Relaxed structures: Ag3Al5

Films of Ag3Al5 with (110) faces were cut to different thicknesses. Each has the bulk's composition, and bare surfaces. Indices refer to the conventional cell of the ordered crystal (P4/mmm). On the cubic axes of the simpler crystal in which Al and Ag aren't told apart, (110) is of the type {100}. The in-plane lattice was held at the bulk's, and all atoms relaxed.

Ag3Al5 (P4/mmm), relaxed in r2SCAN (VASP):
{"group": "P4/mmm", "cell": {"a": 2.846, "c": 16.158}, "sites": [["Ag", "1a", 0, 0, 0], ["Ag", "2h", 0.5, 0.5, 0.1343], ["Al", "1b", 0, 0, 0.5], ["Al", "2g", 0, 0, 0.2553], ["Al", "2h", 0.5, 0.5, 0.3785]]}

Ag3Al5 (P4/mmm), relaxed in PBEsol (VASP):
{"group": "P4/mmm", "cell": {"a": 2.858, "c": 15.936}, "sites": [["Ag", "1a", 0, 0, 0], ["Ag", "2h", 0.5, 0.5, 0.1311], ["Al", "1b", 0, 0, 0.5], ["Al", "2g", 0, 0, 0.2502], ["Al", "2h", 0.5, 0.5, 0.3761]]}

The (110) surface of Ag3Al5 (P4/mmm), 4.0 Å film, relaxed in r2SCAN (VASP):
16
Lattice="16.159 0 0 0 4.0242 0 0 0 15.0238" pbc="T T F"
Ag 2.191 0 6.53
Al 6.108 0 6.479
Al 10.051 0 6.479
Ag 13.968 0 6.53
Ag 0 2.012 6.537
Al 4.144 2.012 6.544
Al 8.08 2.012 6.496
Al 12.015 2.012 6.544
Ag 0 0 8.486
Al 4.144 0 8.48
Al 8.08 0 8.528
Al 12.015 0 8.48
Ag 2.191 2.012 8.494
Al 6.108 2.012 8.545
Al 10.051 2.012 8.545
Ag 13.968 2.012 8.494

The (110) surface of Ag3Al5 (P4/mmm), 4.0 Å film, relaxed in PBEsol (VASP):
16
Lattice="15.9359 0 0 0 4.0415 0 0 0 15.0238" pbc="T T F"
Ag 2.102 0 6.533
Al 5.978 0 6.484
Al 9.958 0 6.484
Ag 13.834 0 6.533
Ag 0 2.021 6.546
Al 3.992 2.021 6.532
Al 7.968 2.021 6.482
Al 11.944 2.021 6.532
Ag 0 0 8.477
Al 3.992 0 8.492
Al 7.968 0 8.542
Al 11.944 0 8.492
Ag 2.102 2.021 8.491
Al 5.978 2.021 8.54
Al 9.958 2.021 8.54
Ag 13.834 2.021 8.491

The (110) surface of Ag3Al5 (P4/mmm), 6.1 Å film, relaxed in r2SCAN (VASP):
24
Lattice="16.159 0 0 0 4.0242 0 0 0 17.0476" pbc="T T F"
Ag 2.145 0 6.523
Al 6.065 0 6.488
Al 10.094 0 6.488
Ag 14.014 0 6.523
Al 4.121 2.012 6.488
Al 8.08 2.012 6.525
Al 12.038 2.012 6.488
Ag 0 2.012 6.555
Ag 0 0 8.524
Al 4.128 0 8.524
Al 8.08 0 8.524
Al 12.031 0 8.524
Ag 2.19 2.012 8.524
Al 6.069 2.012 8.524
Al 10.09 2.012 8.524
Ag 13.969 2.012 8.524
Ag 2.145 0 10.525
Ag 14.014 0 10.525
Ag 0 2.012 10.493
Al 8.08 2.012 10.522
Al 6.065 0 10.56
Al 10.094 0 10.56
Al 4.121 2.012 10.56
Al 12.038 2.012 10.56

The (110) surface of Ag3Al5 (P4/mmm), 6.1 Å film, relaxed in PBEsol (VASP):
24
Lattice="15.9359 0 0 0 4.0415 0 0 0 17.0476" pbc="T T F"
Al 3.967 2.021 6.448
Al 11.969 2.021 6.448
Ag 2.071 0 6.533
Al 5.928 0 6.461
Al 10.008 0 6.461
Ag 13.864 0 6.533
Al 7.968 2.021 6.506
Ag 0 2.021 6.575
Ag 0 0 8.524
Al 3.995 0 8.524
Al 7.968 0 8.524
Al 11.941 0 8.524
Ag 2.121 2.021 8.524
Al 5.936 2.021 8.524
Al 10 2.021 8.524
Ag 13.815 2.021 8.524
Ag 2.071 0 10.515
Ag 13.864 0 10.515
Ag 0 2.021 10.472
Al 7.968 2.021 10.542
Al 5.928 0 10.587
Al 10.008 0 10.587
Al 3.967 2.021 10.6
Al 11.969 2.021 10.6

The (110) surface of Ag3Al5 (P4/mmm), 8.1 Å film, relaxed in r2SCAN (VASP):
32
Lattice="16.159 0 0 0 4.0242 0 0 0 19.0714" pbc="T T F"
Ag 2.149 0 6.523
Al 6.062 0 6.528
Al 10.097 0 6.528
Ag 14.01 0 6.523
Ag 0 2.012 6.523
Al 4.104 2.012 6.526
Al 8.08 2.012 6.535
Al 12.055 2.012 6.526
Ag 0 0 8.523
Al 4.104 0 8.516
Al 8.08 0 8.519
Al 12.055 0 8.516
Ag 2.164 2.012 8.522
Al 6.085 2.012 8.523
Al 10.074 2.012 8.523
Ag 13.995 2.012 8.522
Ag 2.164 0 10.549
Al 6.085 0 10.549
Al 10.074 0 10.549
Ag 13.995 0 10.549
Ag 0 2.012 10.549
Al 4.104 2.012 10.555
Al 8.08 2.012 10.553
Al 12.055 2.012 10.555
Ag 0 0 12.549
Al 4.104 0 12.546
Al 8.08 0 12.536
Al 12.055 0 12.546
Ag 2.149 2.012 12.548
Al 6.062 2.012 12.544
Al 10.097 2.012 12.544
Ag 14.01 2.012 12.548

The (110) surface of Ag3Al5 (P4/mmm), 8.1 Å film, relaxed in PBEsol (VASP):
32
Lattice="15.9359 0 0 0 4.0415 0 0 0 19.0714" pbc="T T F"
Ag 2.081 0 6.544
Al 5.943 0 6.499
Al 9.992 0 6.499
Ag 13.855 0 6.544
Al 3.968 2.021 6.5
Al 7.968 2.021 6.5
Al 11.968 2.021 6.5
Ag 0 2.021 6.554
Ag 0 0 8.532
Al 3.991 0 8.513
Al 7.968 0 8.515
Al 11.945 0 8.513
Ag 2.1 2.021 8.529
Al 5.971 2.021 8.516
Al 9.965 2.021 8.516
Ag 13.836 2.021 8.529
Ag 2.1 0 10.542
Ag 13.836 0 10.542
Ag 0 2.021 10.54
Al 5.971 0 10.555
Al 9.965 0 10.555
Al 3.991 2.021 10.558
Al 7.968 2.021 10.556
Al 11.945 2.021 10.558
Ag 0 0 12.517
Ag 2.081 2.021 12.528
Ag 13.855 2.021 12.528
Al 3.968 0 12.571
Al 7.968 0 12.572
Al 11.968 0 12.571
Al 5.943 2.021 12.573
Al 9.992 2.021 12.573

The (110) surface of Ag3Al5 (P4/mmm), 10.1 Å film, relaxed in r2SCAN (VASP):
40
Lattice="16.159 0 0 0 4.0242 0 0 0 21.0952" pbc="T T F"
Ag 2.167 0 6.498
Al 6.05 0 6.524
Al 10.109 0 6.524
Ag 13.992 0 6.498
Ag 0 2.012 6.516
Al 4.126 2.012 6.484
Al 12.033 2.012 6.484
Al 8.08 2.012 6.55
Ag 0 0 8.493
Al 4.095 0 8.521
Al 8.08 0 8.515
Al 12.064 0 8.521
Ag 2.16 2.012 8.509
Al 6.061 2.012 8.534
Al 10.098 2.012 8.534
Ag 13.999 2.012 8.509
Ag 2.138 0 10.548
Al 6.073 0 10.548
Al 10.086 0 10.548
Ag 14.021 0 10.548
Ag 0 2.012 10.548
Al 4.092 2.012 10.548
Al 8.08 2.012 10.548
Al 12.067 2.012 10.548
Ag 0 0 12.602
Al 4.095 0 12.574
Al 8.08 0 12.58
Al 12.064 0 12.574
Ag 2.16 2.012 12.587
Al 6.061 2.012 12.562
Al 10.098 2.012 12.562
Ag 13.999 2.012 12.587
Al 8.08 2.012 14.545
Ag 2.167 0 14.597
Al 6.05 0 14.572
Al 10.109 0 14.572
Ag 13.992 0 14.597
Ag 0 2.012 14.579
Al 4.126 2.012 14.611
Al 12.033 2.012 14.611

The (110) surface of Ag3Al5 (P4/mmm), 10.1 Å film, relaxed in PBEsol (VASP):
40
Lattice="15.9359 0 0 0 4.0415 0 0 0 21.0952" pbc="T T F"
Ag 2.09 0 6.517
Al 5.926 0 6.498
Al 10.009 0 6.498
Ag 13.846 0 6.517
Ag 0 2.021 6.546
Al 3.975 2.021 6.458
Al 7.968 2.021 6.518
Al 11.961 2.021 6.458
Ag 0 0 8.512
Al 3.971 0 8.519
Al 7.968 0 8.503
Al 11.965 0 8.519
Ag 2.09 2.021 8.522
Al 5.945 2.021 8.521
Al 9.991 2.021 8.521
Ag 13.846 2.021 8.522
Ag 2.072 0 10.548
Al 5.966 0 10.548
Al 9.97 0 10.548
Ag 13.864 0 10.548
Ag 0 2.021 10.548
Al 3.973 2.021 10.548
Al 7.968 2.021 10.548
Al 11.963 2.021 10.548
Ag 0 0 12.583
Al 3.971 0 12.576
Al 7.968 0 12.592
Al 11.965 0 12.576
Ag 2.09 2.021 12.573
Al 5.945 2.021 12.575
Al 9.991 2.021 12.575
Ag 13.846 2.021 12.573
Ag 0 2.021 14.549
Ag 2.09 0 14.578
Al 5.926 0 14.597
Al 10.009 0 14.597
Ag 13.846 0 14.578
Al 3.975 2.021 14.638
Al 7.968 2.021 14.577
Al 11.961 2.021 14.638
